Relaxed structures: RuCoNiAl3

In RuCoNiAl3, one Al atom in 18 (next to 6 Al, 3 Co, 2 Ni and 3 Ru) was replaced by Si or Pb. All runs used one cell of 36 atoms, in which the atoms and the lattice relaxed.

RuCoNiAl3 (P3m1), relaxed in r2SCAN (VASP):
{"group": "P3m1", "cell": {"a": 4.088, "c": 5.017}, "sites": [["Al", "1a", 0, 0, 0.5038], ["Al", "1b", "1/3", "2/3", 0.8375], ["Al", "1c", "2/3", "1/3", 0.1579], ["Co", "1a", 0, 0, 0.9966], ["Ni", "1c", "2/3", "1/3", 0.6687], ["Ru", "1b", "1/3", "2/3", 0.3354]]}

RuCoNiAl3 (P3m1), relaxed in PBEsol (VASP):
{"group": "P3m1", "cell": {"a": 4.087, "c": 5.011}, "sites": [["Al", "1a", 0, 0, 0.4955], ["Al", "1b", "1/3", "2/3", 0.1626], ["Al", "1c", "2/3", "1/3", 0.8426], ["Co", "1a", 0, 0, 0.002], ["Ni", "1c", "2/3", "1/3", 0.3329], ["Ru", "1b", "1/3", "2/3", 0.6645]]}

Si substituting for Al (next to 6 Al, 3 Co, 2 Ni and 3 Ru) in RuCoNiAl3 (P3m1), 1 in 18, relaxed in r2SCAN (VASP):
{"group": "P31m", "cell": {"a": 7.065, "c": 10.032}, "sites": [["Al", "1a", 0, 0, 0.9216], ["Al", "2b", "1/3", "2/3", 0.4208], ["Al", "2b", "1/3", "2/3", 0.9211], ["Al", "3c", 0, 0.333, 0.7475], ["Al", "3c", 0, 0.3374, 0.2468], ["Al", "3c", 0, 0.663, 0.5823], ["Al", "3c", 0, 0.6673, 0.0817], ["Co", "3c", 0, 0.3265, 0.4986], ["Co", "3c", 0, 0.3334, 0.002], ["Ni", "1a", 0, 0, 0.1687], ["Ni", "1a", 0, 0, 0.6615], ["Ni", "2b", "1/3", "2/3", 0.1666], ["Ni", "2b", "1/3", "2/3", 0.6658], ["Ru", "3c", 0, 0.667, 0.8324], ["Ru", "3c", 0, 0.674, 0.3342], ["Si", "1a", 0, 0, 0.4235]]}

Si substituting for Al (next to 6 Al, 3 Co, 2 Ni and 3 Ru) in RuCoNiAl3 (P3m1), 1 in 18, relaxed in PBEsol (VASP):
{"group": "P31m", "cell": {"a": 7.064, "c": 10.023}, "sites": [["Al", "1a", 0, 0, 0.9218], ["Al", "2b", "1/3", "2/3", 0.421], ["Al", "2b", "1/3", "2/3", 0.9215], ["Al", "3c", 0, 0.3328, 0.7471], ["Al", "3c", 0, 0.3376, 0.2463], ["Al", "3c", 0, 0.6627, 0.5824], ["Al", "3c", 0, 0.6674, 0.0818], ["Co", "3c", 0, 0.3258, 0.4979], ["Co", "3c", 0, 0.3334, 0.0012], ["Ni", "1a", 0, 0, 0.1699], ["Ni", "1a", 0, 0, 0.662], ["Ni", "2b", "1/3", "2/3", 0.1673], ["Ni", "2b", "1/3", "2/3", 0.6667], ["Ru", "3c", 0, 0.667, 0.8324], ["Ru", "3c", 0, 0.6742, 0.3343], ["Si", "1a", 0, 0, 0.4234]]}

Pb substituting for Al (next to 6 Al, 3 Co, 2 Ni and 3 Ru) in RuCoNiAl3 (P3m1), 1 in 18, relaxed in r2SCAN (VASP):
{"group": "P31m", "cell": {"a": 7.142, "c": 10.118}, "sites": [["Al", "1a", 0, 0, 0.9213], ["Al", "2b", "1/3", "2/3", 0.4211], ["Al", "2b", "1/3", "2/3", 0.9204], ["Al", "3c", 0, 0.3334, 0.7497], ["Al", "3c", 0, 0.3346, 0.2426], ["Al", "3c", 0, 0.659, 0.5852], ["Al", "3c", 0, 0.666, 0.0796], ["Co", "3c", 0, 0.3332, 0.0005], ["Co", "3c", 0, 0.3414, 0.5025], ["Ni", "1a", 0, 0, 0.1594], ["Ni", "1a", 0, 0, 0.6792], ["Ni", "2b", "1/3", "2/3", 0.1637], ["Ni", "2b", "1/3", "2/3", 0.6678], ["Pb", "1a", 0, 0, 0.4266], ["Ru", "3c", 0, 0.6584, 0.329], ["Ru", "3c", 0, 0.666, 0.8333]]}

Pb substituting for Al (next to 6 Al, 3 Co, 2 Ni and 3 Ru) in RuCoNiAl3 (P3m1), 1 in 18, relaxed in PBEsol (VASP):
{"group": "P31m", "cell": {"a": 7.138, "c": 10.103}, "sites": [["Al", "1a", 0, 0, 0.9217], ["Al", "2b", "1/3", "2/3", 0.4213], ["Al", "2b", "1/3", "2/3", 0.9208], ["Al", "3c", 0, 0.3335, 0.7492], ["Al", "3c", 0, 0.3342, 0.2425], ["Al", "3c", 0, 0.6593, 0.5851], ["Al", "3c", 0, 0.6659, 0.0798], ["Co", "3c", 0, 0.3333, 0.9998], ["Co", "3c", 0, 0.3412, 0.5016], ["Ni", "1a", 0, 0, 0.1604], ["Ni", "1a", 0, 0, 0.6797], ["Ni", "2b", "1/3", "2/3", 0.1648], ["Ni", "2b", "1/3", "2/3", 0.6684], ["Pb", "1a", 0, 0, 0.4267], ["Ru", "3c", 0, 0.6585, 0.3292], ["Ru", "3c", 0, 0.666, 0.8332]]}
